Relaxed structures: HfSb2

One point defect at a time was put into HfSb2: Sb vacancy (5-fold site); Hf vacancy; Sb-on-Hf antisite. The perfect cell has 24 atoms. Its lattice was held, and the atoms relaxed.

HfSb2 (P4/nmm), relaxed in r2SCAN+D3(BJ):
{"group": "P4/nmm", "origin": 2, "cell": {"a": 4.1, "c": 8.489}, "sites": [["Hf", "2c", 0.25, 0.25, 0.2656], ["Sb", "2a", 0.25, 0.75, 0], ["Sb", "2c", 0.25, 0.25, 0.6171]]}

A neutral Sb vacancy (5-fold site) in HfSb2 (P4/nmm), 24-atom cell, relaxed in r2SCAN:
{"group": "I4mm", "cell": {"a": 8.249, "c": 17.088}, "sites": [["Hf", "2a", 0, 0, 0.1352], ["Hf", "2a", 0, 0, 0.6299], ["Hf", "4b", 0, 0.5, 0.1319], ["Hf", "8c", 0.2321, 0.2321, 0.8685], ["Sb", "2a", 0, 0, 0.8043], ["Sb", "4b", 0, 0.5, 0.308], ["Sb", "8c", 0.2445, 0.2445, 0.194], ["Sb", "8d", 0, 0.2485, 0.4943], ["Sb", "8d", 0, 0.249, 0.0037]]}

A neutral Sb vacancy (5-fold site) in HfSb2 (P4/nmm), 24-atom cell, relaxed in PBEsol:
{"group": "I4mm", "cell": {"a": 8.174, "c": 16.903}, "sites": [["Hf", "2a", 0, 0, 0.1362], ["Hf", "2a", 0, 0, 0.6297], ["Hf", "4b", 0, 0.5, 0.1312], ["Hf", "8c", 0.2349, 0.2349, 0.8685], ["Sb", "2a", 0, 0, 0.8052], ["Sb", "4b", 0, 0.5, 0.3083], ["Sb", "8c", 0.2465, 0.2465, 0.1933], ["Sb", "8d", 0, 0.2488, 0.4951], ["Sb", "8d", 0, 0.2489, 0.0034]]}

A neutral Hf vacancy in HfSb2 (P4/nmm), 24-atom cell, relaxed in r2SCAN:
{"group": "I4mm", "cell": {"a": 8.249, "c": 17.088}, "sites": [["Hf", "2a", 0, 0, 0.6295], ["Hf", "4b", 0, 0.5, 0.1319], ["Hf", "8c", 0.2495, 0.2495, 0.367], ["Sb", "2a", 0, 0, 0.3145], ["Sb", "2a", 0, 0, 0.8069], ["Sb", "4b", 0, 0.5, 0.3085], ["Sb", "8c", 0.2427, 0.2427, 0.6909], ["Sb", "8d", 0, 0.2467, 0.0037], ["Sb", "8d", 0, 0.2521, 0.4974]]}

A neutral Hf vacancy in HfSb2 (P4/nmm), 24-atom cell, relaxed in PBEsol:
{"group": "I4mm", "cell": {"a": 8.174, "c": 16.903}, "sites": [["Hf", "2a", 0, 0, 0.6295], ["Hf", "4b", 0, 0.5, 0.1316], ["Hf", "8c", 0.2498, 0.2498, 0.8675], ["Sb", "2a", 0, 0, 0.3132], ["Sb", "2a", 0, 0, 0.8066], ["Sb", "4b", 0, 0.5, 0.3088], ["Sb", "8c", 0.2447, 0.2447, 0.6903], ["Sb", "8d", 0, 0.2468, 0.004], ["Sb", "8d", 0, 0.2518, 0.4975]]}

A neutral Sb-on-Hf antisite in HfSb2 (P4/nmm), 24-atom cell, relaxed in r2SCAN:
{"group": "I4mm", "cell": {"a": 8.249, "c": 17.088}, "sites": [["Hf", "2a", 0, 0, 0.6271], ["Hf", "4b", 0, 0.5, 0.1294], ["Hf", "8c", 0.2474, 0.2474, 0.8661], ["Sb", "2a", 0, 0, 0.1625], ["Sb", "2a", 0, 0, 0.3234], ["Sb", "2a", 0, 0, 0.8051], ["Sb", "4b", 0, 0.5, 0.3047], ["Sb", "8c", 0.2404, 0.2404, 0.6921], ["Sb", "8d", 0, 0.2492, 0.9987], ["Sb", "8d", 0, 0.2528, 0.4965]]}

A neutral Sb-on-Hf antisite in HfSb2 (P4/nmm), 24-atom cell, relaxed in PBEsol:
{"group": "I4mm", "cell": {"a": 8.174, "c": 16.903}, "sites": [["Hf", "2a", 0, 0, 0.627], ["Hf", "4b", 0, 0.5, 0.1292], ["Hf", "8c", 0.2474, 0.2474, 0.8665], ["Sb", "2a", 0, 0, 0.1596], ["Sb", "2a", 0, 0, 0.3233], ["Sb", "2a", 0, 0, 0.8056], ["Sb", "4b", 0, 0.5, 0.3057], ["Sb", "8c", 0.2404, 0.2404, 0.6915], ["Sb", "8d", 0, 0.2493, 0.9992], ["Sb", "8d", 0, 0.2525, 0.4965]]}

A neutral Sb-on-Hf antisite in HfSb2 (P4/nmm), 24-atom cell, relaxed in r2SCAN+D3(BJ):
{"group": "I4mm", "cell": {"a": 8.201, "c": 16.978}, "sites": [["Hf", "2a", 0, 0, 0.6269], ["Hf", "4b", 0, 0.5, 0.1293], ["Hf", "8c", 0.2473, 0.2473, 0.8662], ["Sb", "2a", 0, 0, 0.1619], ["Sb", "2a", 0, 0, 0.3234], ["Sb", "2a", 0, 0, 0.8053], ["Sb", "4b", 0, 0.5, 0.3048], ["Sb", "8c", 0.2405, 0.2405, 0.6919], ["Sb", "8d", 0, 0.249, 0.9989], ["Sb", "8d", 0, 0.2527, 0.4965]]}
